Relaxed structures: ScHfIr2

In ScHfIr2, every Ir atom was replaced by Cu or Au. Each began in the structure of ScHfIr2, and the atoms and the lattice relaxed within its symmetry.

ScHfIr2 (I4/mmm), relaxed in vdW-DF3-opt2 (Quantum ESPRESSO):
{"group": "I4/mmm", "cell": {"a": 4.408, "c": 6.928}, "sites": [["Hf", "2b", 0, 0, 0.5], ["Ir", "4d", 0, 0.5, 0.25], ["Sc", "2a", 0, 0, 0]]}

ScHfCu2 (started in I4/mmm), relaxed in PBEsol (our DFT code):
{"group": "Fm-3m", "cell": {"a": 6.403}, "sites": [["Cu", "8c", 0.25, 0.25, 0.25], ["Hf", "4b", 0, 0, 0.5], ["Sc", "4a", 0, 0, 0]]}

ScHfCu2 (started in I4/mmm), relaxed in vdW-DF3-opt2 (Quantum ESPRESSO):
{"group": "Fm-3m", "cell": {"a": 6.413}, "sites": [["Cu", "8c", 0.25, 0.25, 0.25], ["Hf", "4b", 0, 0, 0.5], ["Sc", "4a", 0, 0, 0]]}

ScHfAu2 (Fm-3m), unstable to distortion according to a learned potential, relaxed in PBEsol (our DFT code):
{"group": "Fm-3m", "cell": {"a": 6.715}, "sites": [["Au", "8c", 0.25, 0.25, 0.25], ["Hf", "4b", 0, 0, 0.5], ["Sc", "4a", 0, 0, 0]]}

ScHfAu2 (Fm-3m), unstable to distortion according to a learned potential, relaxed in vdW-DF3-opt2 (Quantum ESPRESSO):
{"group": "Fm-3m", "cell": {"a": 6.739}, "sites": [["Au", "8c", 0.25, 0.25, 0.25], ["Hf", "4b", 0, 0, 0.5], ["Sc", "4a", 0, 0, 0]]}

ScHfAu2 (I4/mmm), held on the lattice of ScHfIr2, relaxed in r2SCAN (our DFT code):
{"group": "I4/mmm", "cell": {"a": 4.412, "c": 6.977}, "sites": [["Au", "4d", 0, 0.5, 0.25], ["Hf", "2b", 0, 0, 0.5], ["Sc", "2a", 0, 0, 0]]}

ScHfAu2 (I4/mmm), held on the lattice of ScHfIr2, relaxed in PBEsol (our DFT code):
{"group": "I4/mmm", "cell": {"a": 4.382, "c": 6.933}, "sites": [["Au", "4d", 0, 0.5, 0.25], ["Hf", "2b", 0, 0, 0.5], ["Sc", "2a", 0, 0, 0]]}

ScHfAu2 (I4/mmm), held on the lattice of ScHfIr2, relaxed in vdW-DF3-opt2 (Quantum ESPRESSO):
{"group": "I4/mmm", "cell": {"a": 4.408, "c": 6.928}, "sites": [["Au", "4d", 0, 0.5, 0.25], ["Hf", "2b", 0, 0, 0.5], ["Sc", "2a", 0, 0, 0]]}
